Relaxed structures: HfSe

The crystal structure of HfSe was changed from P-6m2 to NiAs type or zinc blende. The composition was held, and the atoms and the lattice relaxed within each structure's symmetry.

HfSe (P-6m2), relaxed in MS-PBEl (VASP):
{"group": "P-6m2", "cell": {"a": 3.495, "c": 3.61}, "sites": [["Hf", "1e", "2/3", "1/3", 0], ["Se", "1b", 0, 0, 0.5]]}

HfSe (P63/mmc), relaxed in MS-PBEl (VASP):
{"group": "P6_3/mmc", "cell": {"a": 3.428, "c": 7.448}, "sites": [["Hf", "2a", 0, 0, 0], ["Se", "2c", "1/3", "2/3", 0.25]]}

HfSe (F-43m), unstable to distortion according to a learned potential, relaxed in r2SCAN (our DFT code):
{"group": "F-43m", "cell": {"a": 5.939}, "sites": [["Hf", "4a", 0, 0, 0], ["Se", "4d", 0.25, 0.25, 0.75]]}

HfSe (F-43m), unstable to distortion according to a learned potential, relaxed in PBEsol (our DFT code):
{"group": "F-43m", "cell": {"a": 5.902}, "sites": [["Hf", "4a", 0, 0, 0], ["Se", "4d", 0.25, 0.25, 0.75]]}

HfSe (F-43m), unstable to distortion according to a learned potential, relaxed in LDA (GPAW):
{"group": "F-43m", "cell": {"a": 5.851}, "sites": [["Hf", "4a", 0, 0, 0], ["Se", "4d", 0.25, 0.25, 0.75]]}

HfSe (F-43m), unstable to distortion according to a learned potential, relaxed in MS-PBEl (VASP):
{"group": "F-43m", "cell": {"a": 5.94}, "sites": [["Hf", "4a", 0, 0, 0], ["Se", "4d", 0.25, 0.25, 0.75]]}
